Relaxed structures: InAlSb2

Biaxial strain was applied to InAlSb2 in the (001) plane. Positive strain is tensile. The atoms and the rest of the lattice relaxed, so that the only stress is the imposed one.

InAlSb2 (P-4m2), relaxed in PBEsol+SOC (VASP):
{"group": "P-4m2", "cell": {"a": 4.485, "c": 6.334}, "sites": [["Al", "1c", 0.5, 0.5, 0.5], ["In", "1a", 0, 0, 0], ["Sb", "2g", 0, 0.5, 0.2661]]}

InAlSb2 (P-4m2), relaxed in mBEEF (VASP):
{"group": "P-4m2", "cell": {"a": 4.489, "c": 6.361}, "sites": [["Al", "1c", 0.5, 0.5, 0.5], ["In", "1a", 0, 0, 0], ["Sb", "2g", 0, 0.5, 0.2661]]}

InAlSb2 (P-4m2), -1% biaxial strain in the (001) plane, relaxed in r2SCAN (VASP):
{"group": "P-4m2", "cell": {"a": 4.454, "c": 6.432}, "sites": [["Al", "1c", 0.5, 0.5, 0.5], ["In", "1a", 0, 0, 0], ["Sb", "2g", 0, 0.5, 0.2666]]}

InAlSb2 (P-4m2), -1% biaxial strain in the (001) plane, relaxed in PBEsol (Quantum ESPRESSO):
{"group": "P-4m2", "cell": {"a": 4.43, "c": 6.389}, "sites": [["Al", "1c", 0.5, 0.5, 0.5], ["In", "1a", 0, 0, 0], ["Sb", "2g", 0, 0.5, 0.2664]]}

InAlSb2 (P-4m2), -1% biaxial strain in the (001) plane, relaxed in PBEsol+SOC (VASP):
{"group": "P-4m2", "cell": {"a": 4.44, "c": 6.401}, "sites": [["Al", "1c", 0.5, 0.5, 0.5], ["In", "1a", 0, 0, 0], ["Sb", "2g", 0, 0.5, 0.2659]]}

InAlSb2 (P-4m2), -1% biaxial strain in the (001) plane, relaxed in mBEEF (VASP):
{"group": "P-4m2", "cell": {"a": 4.444, "c": 6.416}, "sites": [["Al", "1c", 0.5, 0.5, 0.5], ["In", "1a", 0, 0, 0], ["Sb", "2g", 0, 0.5, 0.266]]}

InAlSb2 (P-4m2), +1% biaxial strain in the (001) plane, relaxed in r2SCAN (VASP):
{"group": "P-4m2", "cell": {"a": 4.544, "c": 6.303}, "sites": [["Al", "1c", 0.5, 0.5, 0.5], ["In", "1a", 0, 0, 0], ["Sb", "2g", 0, 0.5, 0.2669]]}

InAlSb2 (P-4m2), +1% biaxial strain in the (001) plane, relaxed in PBEsol+SOC (VASP):
{"group": "P-4m2", "cell": {"a": 4.53, "c": 6.266}, "sites": [["Al", "1c", 0.5, 0.5, 0.5], ["In", "1a", 0, 0, 0], ["Sb", "2g", 0, 0.5, 0.2663]]}

InAlSb2 (P-4m2), +1% biaxial strain in the (001) plane, relaxed in mBEEF (VASP):
{"group": "P-4m2", "cell": {"a": 4.534, "c": 6.306}, "sites": [["Al", "1c", 0.5, 0.5, 0.5], ["In", "1a", 0, 0, 0], ["Sb", "2g", 0, 0.5, 0.2662]]}

InAlSb2 (P-4m2), +2% biaxial strain in the (001) plane, relaxed in r2SCAN (VASP):
{"group": "P-4m2", "cell": {"a": 4.589, "c": 6.237}, "sites": [["Al", "1c", 0.5, 0.5, 0.5], ["In", "1a", 0, 0, 0], ["Sb", "2g", 0, 0.5, 0.2671]]}

InAlSb2 (P-4m2), +2% biaxial strain in the (001) plane, relaxed in PBEsol (Quantum ESPRESSO):
{"group": "P-4m2", "cell": {"a": 4.564, "c": 6.183}, "sites": [["Al", "1c", 0.5, 0.5, 0.5], ["In", "1a", 0, 0, 0], ["Sb", "2g", 0, 0.5, 0.2671]]}

InAlSb2 (P-4m2), +2% biaxial strain in the (001) plane, relaxed in PBEsol+SOC (VASP):
{"group": "P-4m2", "cell": {"a": 4.574, "c": 6.195}, "sites": [["Al", "1c", 0.5, 0.5, 0.5], ["In", "1a", 0, 0, 0], ["Sb", "2g", 0, 0.5, 0.2666]]}

InAlSb2 (P-4m2), +2% biaxial strain in the (001) plane, relaxed in mBEEF (VASP):
{"group": "P-4m2", "cell": {"a": 4.579, "c": 6.243}, "sites": [["Al", "1c", 0.5, 0.5, 0.5], ["In", "1a", 0, 0, 0], ["Sb", "2g", 0, 0.5, 0.2664]]}

InAlSb2 (P-4m2), +2% biaxial strain in the (001) plane, other dimensions held, relaxed in r2SCAN (VASP):
{"group": "P-4m2", "cell": {"a": 4.589, "c": 6.368}, "sites": [["Al", "1c", 0.5, 0.5, 0.5], ["In", "1a", 0, 0, 0], ["Sb", "2g", 0, 0.5, 0.2666]]}

InAlSb2 (P-4m2), +2% biaxial strain in the (001) plane, other dimensions held, relaxed in PBEsol (Quantum ESPRESSO):
{"group": "P-4m2", "cell": {"a": 4.564, "c": 6.322}, "sites": [["Al", "1c", 0.5, 0.5, 0.5], ["In", "1a", 0, 0, 0], ["Sb", "2g", 0, 0.5, 0.2666]]}

InAlSb2 (P-4m2), +2% biaxial strain in the (001) plane, other dimensions held, relaxed in PBEsol+SOC (VASP):
{"group": "P-4m2", "cell": {"a": 4.574, "c": 6.334}, "sites": [["Al", "1c", 0.5, 0.5, 0.5], ["In", "1a", 0, 0, 0], ["Sb", "2g", 0, 0.5, 0.266]]}

InAlSb2 (P-4m2), +2% biaxial strain in the (001) plane, other dimensions held, relaxed in mBEEF (VASP):
{"group": "P-4m2", "cell": {"a": 4.579, "c": 6.361}, "sites": [["Al", "1c", 0.5, 0.5, 0.5], ["In", "1a", 0, 0, 0], ["Sb", "2g", 0, 0.5, 0.2661]]}
